Tetragonal Nb5FeSn2 from first principles

The starting structure is that of Ti5MnSb2 (I4/mcm), with Mn replaced by Fe, Sb replaced by Sn, and Ti replaced by Nb.

Method
VASP relaxed the atoms and the lattice in PBE, with PBE PAW potentials (Fe_pv, Nb_pv, Sn_d), a 520 eV cutoff, Gaussian smearing of 0.1 eV and 6×6×6 k-points along the computed cell's own vectors. The spins are collinear and spin–orbit coupling is left out, so no moment has an orbital part. An atom's moment is the part within a sphere round it, so the atoms' moments needn't add up to the cell's. In a test, such moments on V to Ni lay typically 0.2 to 0.4 μB from measured ordered moments. In a test, a search of spin orders like the one below ended with antiparallel spins for three in four known antiferromagnets, and with parallel ones for seven in eight ferromagnets.

Computing times, on virtual CPUs of a shared Intel Xeon server
Method | k-points | Work | Runs | Total CPU time
PBE (VASP) | 6×6×6 | 1 cell of 16 atoms, relaxed | 5 | 7 h
A total includes any relaxation, mostly from another method's geometry, and further runs for band edges, spin states, other properties or references, whose cells and meshes can differ.

The PBE formation energy is against the pure elements, each relaxed by the same method, and has no fitted corrections. In a test on known compounds, such values lay typically 0.05 eV per atom from measured enthalpies, and over 0.18 in one case of ten. It doesn't show whether the crystal is stable against other compounds.

Structure
The crystal is tetragonal, I4/mcm (No. 140), with a = 10.778 Å, c = 5.055 Å. These and the sites are of the conventional cell, and the computed one has 16 atoms.

Element | Site | Position | Spin moment in PBE (μB)
Fe | 4a | 0, 0, 1/4 | 1.40
Nb | 16k | 0.0693, 0.2061, 0 | 0.02
Nb | 4b | 0, 1/2, 1/4 | −0.01
Sn | 8h | 0.3322, 0.1678, 0 | 0.00

Results
Net spin moment of the 16-atom cell: PBE gives 3.05 μB
Formation energy: PBE gives −0.124 eV/atom
Volume: PBE gives 18.35 Å³ per atom

In PBE the state given has parallel spins, and no gap or one of under 0.1 eV. Its spins started with sizes of 3 μB on Fe. The crystal was first relaxed from a start with parallel spins, and one other pattern of signs was then tried at that geometry. The first state is the one given. The other had antiparallel spins that cancel, and lay 70 meV per atom of Fe above it. An order that wasn't tried may lie lower. The relaxation kept the symmetry of the atoms and their starting spins. Any distortions of under 0.02 Å were then averaged out.